Relaxed structures: ZrCl3

In ZrCl3, every Zr atom was replaced by Ti or Hf. Each began in the structure of ZrCl3, and the atoms and the lattice relaxed within its symmetry.

ZrCl3 (P63/mcm), relaxed in PBE+D3(BJ) (VASP):
{"group": "P6_3/mcm", "cell": {"a": 6.332, "c": 6.007}, "sites": [["Cl", "6g", 0, 0.3243, 0.25], ["Zr", "2b", 0, 0, 0]]}

TiCl3 (P63/mcm), spin-polarized, relaxed in PBE+D3(BJ) (VASP):
{"group": "P6_3/mcm", "cell": {"a": 6.18, "c": 5.644}, "sites": [["Cl", "6g", 0, 0.3144, 0.25], ["Ti", "2b", 0, 0, 0]]}

HfCl3 (P63/mcm), relaxed in PBE+D3(BJ) (VASP):
{"group": "P6_3/mcm", "cell": {"a": 6.321, "c": 5.914}, "sites": [["Cl", "6g", 0, 0.3222, 0.25], ["Hf", "2b", 0, 0, 0]]}

TiCl3 (P63/mcm), held on the lattice of ZrCl3, spin-polarized, relaxed in PBE+D3(BJ) (VASP):
{"group": "P6_3/mcm", "cell": {"a": 6.331, "c": 6.007}, "sites": [["Cl", "6g", 0, 0.3008, 0.25], ["Ti", "2b", 0, 0, 0]]}
